Crystal record: Ag2Zn2TeO6 (C2/m)

The starting structure is a calculated one from the Alexandria database (agm004581117).

Structure relaxed by r2SCAN in the program VASP. Also run on that structure: the hybrid HSE06 (VASP). Relaxed separately: PBEsol (VASP) and the machine-learned potential MACE-MPA-0.

Computing times, on virtual CPUs of a shared AMD EPYC server
Method | k-points | One run
r2SCAN (VASP) | 7×7×5 | 2.8 min on 12 CPUs
PBEsol (VASP) | 7×7×5 | 3.5 min on 2 CPUs
r2SCAN+rVV10 (VASP) | 7×7×5 | 5.2 min on 6 CPUs
HSE06 (VASP) | 4×4×3 | 20 min on 16 CPUs
MACE-MPA-0 | n/a | under 1 s on 1 CPU
One run is the wall time to compute the 11-atom cell from scratch, at fixed geometry with those k-points, plus any analysis of its bands, orbitals and charges, which differs between methods.

Spin-orbit coupling is left out of the properties listed below, though the crystal holds Te. Optical values are for the mean permittivity over polarisations, from direct transitions, broadened by 0.1 eV or more, and lack excitons, local fields and phonons. They have a k-mesh of their own (10×10×8), which can leave them a few per cent off. For HSE06 they come from the transitions of r2SCAN, all moved by the difference between the direct gaps, which can jump by a few tenths of an eV where that gap changes its k-point or its bands. The onset of absorption is not the band gap. In tests on known crystals, it was typically 23% too low in PBEsol and 8% too low in r2SCAN, but 9% too high with the hybrid HSE06. In tests on transparent crystals, the index at 589 nm was typically 11% too high in PBEsol and 6% too high in r2SCAN, and 3 or 4% off with the hybrid HSE06. In tests on known crystals, the index and extinction at 193 nm were typically 0.1 off, and at times 0.6. A method whose gap is too narrow can find absorption in a crystal that is really transparent at that wavelength.

data_Ag2Zn2TeO6
_symmetry_space_group_name_H-M 'C2/m'
_symmetry_Int_Tables_number 12
_cell_length_a 5.338
_cell_length_b 9.19
_cell_length_c 6.298
_cell_angle_alpha 90
_cell_angle_beta 96.84
_cell_angle_gamma 90
loop_
_atom_site_label
_atom_site_fract_x
_atom_site_fract_y
_atom_site_fract_z
O1 0.3259 0 0.6613
O2 0.1252 0.1568 0.3303
Zn1 0 0.3377 0.5
Ag1 0 0.1634 0
Te1 0 0 0.5

Zn has 6 O at 2.08 to 2.15 Å; Te has 6 O at 1.91 to 1.96 Å.

Property | r2SCAN | HSE06 | PBEsol | MACE-MPA-0
Band gap (eV) | 1.08 | 2.11 | 0.56 | n/a
Formation energy (eV/atom) | −1.098 | n/a | −0.974 | n/a
Volume per atom (Å³) | 13.94 | n/a | 13.93 | 14.86
Onset of strong absorption (10 per μm), in eV | 3.83 | 4.73 | 3.27 | n/a
Reflectance at 589 nm (%) | 13.0 | 10.8 | 16.0 | n/a
Refractive index at 589 nm | 2.13 | 1.98 | 2.33 | n/a
Extinction coefficient at 193 nm | 0.91 | 0.96 | 0.99 | n/a
Bulk modulus (GPa) | n/a | n/a | n/a | 67

In r2SCAN the gap is indirect; the valence edge is mainly Ag d and O p; the conduction edge is mainly Ag d, O p and O s.

At 0 K, MACE-MPA-0 finds no imaginary vibration in a supercell of 44 atoms.